Relaxed structures: As2Se3

Sheets with different numbers of (010) layers were taken from layered As2Se3, stacked as in the bulk. Each sheet stands free in vacuum, and its atoms and in-plane lattice relaxed.

As2Se3 (P21/c), relaxed in PBE+D3 (CP2K):
{"group": "P2_1/c", "cell": {"a": 4.231, "b": 10.084, "c": 12.949, "beta": 108.6}, "sites": [["As", "4e", 0.0771, 0.1765, 0.9901], ["As", "4e", 0.3417, 0.1957, 0.2654], ["Se", "4e", 0.1411, 0.6146, 0.0972], ["Se", "4e", 0.3078, 0.0897, 0.8491], ["Se", "4e", 0.4517, 0.7023, 0.8765]]}

A sheet of As2Se3 (P21/c), 1 layer, relaxed in PBE+D3 (CP2K):
10
Lattice="4.3604 0.0192 0 -0.0535 12.1454 0 0 0 16.2543" pbc="T T F"
Se 2.286 4.855 6.632
Se 2.262 10.275 6.632
As 3.87 3.165 7.519
As 3.831 11.978 7.519
Se 0.226 7.556 7.605
Se 2.433 1.493 8.649
As 1.678 5.896 8.735
As 1.663 9.228 8.735
Se 0.109 4.193 9.622
Se 0.079 10.918 9.622

A sheet of As2Se3 (P21/c), 2 layers, relaxed in PBE+D3 (CP2K):
20
Lattice="4.2985 0.0079 0 -0.0867 12.2135 0 0 0 21.1064" pbc="T T F"
Se 2.237 10.385 6.436
Se 2.305 4.952 6.612
As 3.81 12.083 7.313
As 3.893 3.252 7.476
Se 0.264 7.635 7.506
Se 2.445 1.527 8.511
As 1.719 9.349 8.578
As 1.699 6.019 8.706
Se 0.094 11.016 9.417
Se 0.149 4.286 9.607
Se 4.062 7.935 11.5
Se 4.118 1.205 11.689
As 2.513 6.203 12.4
As 2.493 2.872 12.528
Se 1.767 10.694 12.596
Se 3.948 4.587 13.601
As 0.319 8.969 13.631
As 0.402 0.139 13.793
Se 1.906 7.27 14.494
Se 1.975 1.837 14.671

A sheet of As2Se3 (P21/c), 3 layers, relaxed in PBE+D3 (CP2K):
30
Lattice="4.2724 0.0054 0 -0.0938 12.2362 0 0 0 25.9585" pbc="T T F"
Se 2.206 10.39 6.341
Se 2.281 4.93 6.513
As 3.778 12.088 7.226
As 3.867 3.23 7.386
Se 0.251 7.626 7.407
Se 2.42 1.507 8.432
As 1.703 9.345 8.482
As 1.688 6.006 8.607
Se 0.079 11.015 9.328
Se 0.137 4.274 9.515
Se 3.997 7.951 11.359
Se 4.035 1.156 11.628
As 2.439 6.219 12.221
As 2.413 2.841 12.43
Se 1.696 10.699 12.52
Se 3.879 4.584 13.438
As 0.23 8.957 13.529
As 0.349 0.099 13.738
Se 1.852 7.271 14.331
Se 1.907 1.83 14.599
Se 2.226 10.395 16.444
Se 2.262 4.9 16.631
As 3.777 12.127 17.351
As 3.886 3.23 17.476
Se 0.237 7.623 17.527
Se 2.434 1.511 18.551
As 1.684 9.345 18.573
As 1.689 5.967 18.733
Se 0.098 11.045 19.445
Se 0.117 4.269 19.618
